Relaxed structures: Ga4SnAs2Se

In Ga4SnAs2Se, a fraction x of the Ga atoms was replaced by Al. Every composition used one cell of 8 atoms with 4 of these sites, and the atoms and the lattice relaxed.

Ga4SnAs2Se (I-42m), relaxed in HSE06 (our DFT code):
{"group": "I-42m", "cell": {"a": 5.823, "c": 11.782}, "sites": [["As", "4d", 0, 0.5, 0.25], ["Ga", "8i", 0.249, 0.249, 0.6311], ["Se", "2b", 0, 0, 0.5], ["Sn", "2a", 0, 0, 0]]}

Ga4SnAs2Se (I-42m), relaxed in TM (VASP):
{"group": "I-42m", "cell": {"a": 5.801, "c": 11.678}, "sites": [["As", "4d", 0, 0.5, 0.25], ["Ga", "8i", 0.2493, 0.2493, 0.6316], ["Se", "2b", 0, 0, 0.5], ["Sn", "2a", 0, 0, 0]]}

Ga4SnAs2Se (I-42m), relaxed in r2SCAN0 (VASP):
{"group": "I-42m", "cell": {"a": 5.769, "c": 11.675}, "sites": [["As", "4d", 0, 0.5, 0.25], ["Ga", "8i", 0.2489, 0.2489, 0.6311], ["Se", "2b", 0, 0, 0.5], ["Sn", "2a", 0, 0, 0]]}

AlGa3SnAs2Se (Cm), relaxed in PBEsol (our DFT code):
{"group": "Cm", "cell": {"a": 8.204, "b": 8.199, "c": 7.131, "beta": 124.7}, "sites": [["Al", "2a", 0.3912, 0, 0.2615], ["As", "4b", 0.4969, 0.2501, 0.4993], ["Ga", "2a", 0.3805, 0.5, 0.2618], ["Ga", "4b", 0.3643, 0.2508, 0.7374], ["Se", "2a", 0.0006, 0.5, 0.9998], ["Sn", "2a", 0.0053, 0, 0.0036]]}

AlGa3SnAs2Se (Cm), relaxed in r2SCAN (our DFT code):
{"group": "Cm", "cell": {"a": 8.22, "b": 8.215, "c": 7.151, "beta": 124.64}, "sites": [["Al", "2a", 0.3902, 0, 0.2611], ["As", "4b", 0.497, 0.2496, 0.4991], ["Ga", "2a", 0.3817, 0.5, 0.2625], ["Ga", "4b", 0.3644, 0.2518, 0.7369], ["Se", "2a", 0.0003, 0.5, 0.0007], ["Sn", "2a", 0.0051, 0, 0.0036]]}

Al2Ga2SnAs2Se (C2), relaxed in PBEsol (our DFT code):
{"group": "C2", "cell": {"a": 13.029, "b": 5.801, "c": 5.803, "beta": 115.81}, "sites": [["Al", "4c", 0.1308, 0.2534, 0.3932], ["As", "4c", 0.2499, 0.4945, 0.2502], ["Ga", "4c", 0.1314, 0.7481, 0.8881], ["Se", "2b", 0, 0.5008, 0.5], ["Sn", "2a", 0, 0.0072, 0]]}

Al2Ga2SnAs2Se (C2), relaxed in r2SCAN (our DFT code):
{"group": "C2", "cell": {"a": 13.066, "b": 5.812, "c": 5.814, "beta": 115.74}, "sites": [["Al", "4c", 0.1306, 0.2529, 0.3919], ["As", "4c", 0.2499, 0.495, 0.2512], ["Ga", "4c", 0.1319, 0.7492, 0.8892], ["Se", "2b", 0, 0.4991, 0.5], ["Sn", "2a", 0, 0.0066, 0]]}

Al2Ga2SnAs2Se (C2), relaxed in TM (VASP):
{"group": "C2", "cell": {"a": 12.989, "b": 5.783, "c": 5.782, "beta": 115.61}, "sites": [["Al", "4c", 0.13, 0.2532, 0.3959], ["As", "4c", 0.2498, 0.4919, 0.2523], ["Ga", "4c", 0.1329, 0.7486, 0.8931], ["Se", "2b", 0, 0.5031, 0.5], ["Sn", "2a", 0, 0.0094, 0]]}

Al2Ga2SnAs2Se (C2), relaxed in r2SCAN0 (VASP):
{"group": "C2", "cell": {"a": 12.99, "b": 5.774, "c": 5.778, "beta": 115.82}, "sites": [["Al", "4c", 0.1304, 0.2531, 0.3909], ["As", "4c", 0.25, 0.9955, 0.7487], ["Ga", "4c", 0.1321, 0.749, 0.8887], ["Se", "2b", 0, 0.4993, 0.5], ["Sn", "2a", 0, 0.0055, 0]]}

Al3GaSnAs2Se (Cm), relaxed in PBEsol (our DFT code) (doubtful: two programs disagree under PBEsol):
{"group": "Cm", "cell": {"a": 8.207, "b": 8.215, "c": 7.127, "beta": 124.66}, "sites": [["Al", "2a", 0.1138, 0.5, 0.738], ["Al", "4b", 0.1351, 0.2566, 0.2614], ["As", "4b", 0.0023, 0.2504, 0.4991], ["Ga", "2a", 0.1127, 0, 0.7361], ["Se", "2a", 0.0001, 0.5, 0.0006], ["Sn", "2a", 0.4985, 0.5, 0.0043]]}

Al3GaSnAs2Se (Cm), relaxed in r2SCAN (our DFT code) (doubtful: two programs disagree under PBEsol):
{"group": "Cm", "cell": {"a": 8.222, "b": 8.226, "c": 7.144, "beta": 124.6}, "sites": [["Al", "2a", 0.3852, 0, 0.2615], ["Al", "4b", 0.365, 0.2441, 0.7384], ["As", "4b", 0.4982, 0.249, 0.5012], ["Ga", "2a", 0.389, 0.5, 0.2653], ["Se", "2a", 0.4982, 0, 0.9981], ["Sn", "2a", 0.0012, 0, 0.9958]]}

Al4SnAs2Se (I-42m), relaxed in PBEsol (our DFT code) (doubtful: two programs disagree under PBEsol):
{"group": "I-42m", "cell": {"a": 5.808, "c": 11.709}, "sites": [["Al", "8i", 0.2462, 0.2462, 0.631], ["As", "4d", 0, 0.5, 0.25], ["Se", "2b", 0, 0, 0.5], ["Sn", "2a", 0, 0, 0]]}

Al4SnAs2Se (I-42m), relaxed in r2SCAN (our DFT code) (doubtful: two programs disagree under PBEsol):
{"group": "I-42m", "cell": {"a": 5.816, "c": 11.741}, "sites": [["Al", "8i", 0.2469, 0.2469, 0.6311], ["As", "4d", 0, 0.5, 0.25], ["Se", "2b", 0, 0, 0.5], ["Sn", "2a", 0, 0, 0]]}

Al4SnAs2Se (I-42m), relaxed in TM (VASP):
{"group": "I-42m", "cell": {"a": 5.787, "c": 11.669}, "sites": [["Al", "8i", 0.2455, 0.2455, 0.6311], ["As", "4d", 0, 0.5, 0.25], ["Se", "2b", 0, 0, 0.5], ["Sn", "2a", 0, 0, 0]]}

Al4SnAs2Se (I-42m), relaxed in r2SCAN0 (VASP):
{"group": "I-42m", "cell": {"a": 5.781, "c": 11.675}, "sites": [["Al", "8i", 0.2468, 0.2468, 0.6311], ["As", "4d", 0, 0.5, 0.25], ["Se", "2b", 0, 0, 0.5], ["Sn", "2a", 0, 0, 0]]}
